Cu3AgSi2Se6 (P1)

This crystal was modelled from Cu2SiSe3 (Cc) by rearranging the Si and Cu atoms into a pattern of space group Imm2, then replacing 25% of the Cu by Ag in an ordered pattern.

Method
We optimised the atoms and lattice with plane-wave r2SCAN in VASP. We then ran the hybrid HSE06 (VASP) on the result. For comparison we relaxed it with PBEsol (GPAW).

Computing times, on virtual CPUs of a shared AMD EPYC server
Method | k-points | One run
r2SCAN (VASP) | 6×6×5 | not given
r2SCAN (GPAW) | 6×6×5 | 13 min on 8 CPUs
PBEsol (GPAW) | 6×6×5 | 7.4 min on 8 CPUs
HSE06 (VASP) | 3×3×3 | not given
One run is the wall time to compute the 12-atom cell from scratch, at fixed geometry with those k-points, plus any analysis of its bands, orbitals and charges, which differs between methods.

Structure
data_Cu3AgSi2Se6
_symmetry_space_group_name_H-M 'P1'
_symmetry_Int_Tables_number 1
_cell_length_a 6.796
_cell_length_b 6.803
_cell_length_c 6.888
_cell_angle_alpha 100.29
_cell_angle_beta 100.42
_cell_angle_gamma 119.14
loop_
_atom_site_label
_atom_site_fract_x
_atom_site_fract_y
_atom_site_fract_z
Si1 0.0956 0.9307 0.5396
Si2 0.6022 0.4255 0.0327
Ag1 0.4408 0.6053 0.5243
Cu1 0.9566 0.1058 0.0216
Cu2 0.286 0.7925 0.0265
Cu3 0.7776 0.2774 0.5071
Se1 0.983 0.8098 0.1592
Se2 0.4842 0.2868 0.6578
Se3 0.3265 0.4825 0.121
Se4 0.8431 0.0095 0.6483
Se5 0.1294 0.6574 0.6562
Se6 0.6623 0.1566 0.1412

Properties
Property | r2SCAN | HSE06 | PBEsol
Band gap (eV) | 0.00 | 0.53 | 0.00
Formation energy (eV/atom) | −0.327 | n/a | −0.245
Volume per atom (Å³) | 21.67 | n/a | 21.33

It has no band gap in r2SCAN.

Stability
At 0 K, the machine-learned potential PET-OMat-S finds no imaginary vibration at the zone centre. Its r2SCAN energy of mixing from Cu2SiSe3 and Ag2SiSe3 in the Cm structure is +8 meV/atom.